Relaxed structures: LaTe2

The crystal structure of LaTe2 was changed from P4/nmm to trigonal prismatic (2H), Pma2 or pyrite. The composition was held, and the atoms and the lattice relaxed within each structure's symmetry.

LaTe2 (P4/nmm), unstable to distortion according to a learned potential, relaxed in r2SCAN+D3(BJ):
{"group": "P4/nmm", "origin": 2, "cell": {"a": 4.546, "c": 9.211}, "sites": [["La", "2c", 0.25, 0.25, 0.2266], ["Te", "2b", 0.25, 0.75, 0.5], ["Te", "2c", 0.25, 0.25, 0.8666]]}

LaTe2 (P4/nmm), unstable to distortion according to a learned potential, relaxed in PBE+D3(BJ):
{"group": "P4/nmm", "origin": 2, "cell": {"a": 4.506, "c": 9.122}, "sites": [["La", "2c", 0.25, 0.25, 0.2265], ["Te", "2b", 0.25, 0.75, 0.5], ["Te", "2c", 0.25, 0.25, 0.8655]]}

LaTe2 (P63/mmc), unstable to distortion according to a learned potential, relaxed in r2SCAN+D3(BJ):
{"group": "P6_3/mmc", "cell": {"a": 4.855, "c": 11.09}, "sites": [["La", "2c", "1/3", "2/3", 0.25], ["Te", "4f", "1/3", "2/3", 0.6056]]}

LaTe2 (P63/mmc), unstable to distortion according to a learned potential, relaxed in PBE+D3(BJ):
{"group": "P6_3/mmc", "cell": {"a": 4.841, "c": 10.695}, "sites": [["La", "2c", "1/3", "2/3", 0.25], ["Te", "4f", "1/3", "2/3", 0.6012]]}

LaTe2 (Pmmn), unstable to distortion according to a learned potential, relaxed in r2SCAN+D3(BJ):
{"group": "Pmmn", "origin": 2, "cell": {"a": 4.535, "b": 4.557, "c": 9.214}, "sites": [["La", "2b", 0.25, 0.75, 0.2733], ["Te", "2a", 0.25, 0.25, 0.0002], ["Te", "2b", 0.25, 0.75, 0.6334]]}

LaTe2 (Pmmn), unstable to distortion according to a learned potential, relaxed in PBE+D3(BJ):
{"group": "Pmmn", "origin": 2, "cell": {"a": 4.494, "b": 4.516, "c": 9.126}, "sites": [["La", "2b", 0.25, 0.75, 0.2735], ["Te", "2a", 0.25, 0.25, 0.0003], ["Te", "2b", 0.25, 0.75, 0.6345]]}

LaTe2 (Pa-3), unstable to distortion according to a learned potential, relaxed in r2SCAN+D3(BJ):
{"group": "Pa-3", "cell": {"a": 7.752}, "sites": [["La", "4a", 0, 0, 0], ["Te", "8c", 0.121, 0.621, 0.879]]}

LaTe2 (Pa-3), unstable to distortion according to a learned potential, relaxed in PBE+D3(BJ):
{"group": "Pa-3", "cell": {"a": 7.691}, "sites": [["La", "4a", 0, 0, 0], ["Te", "8c", 0.1209, 0.6209, 0.8791]]}
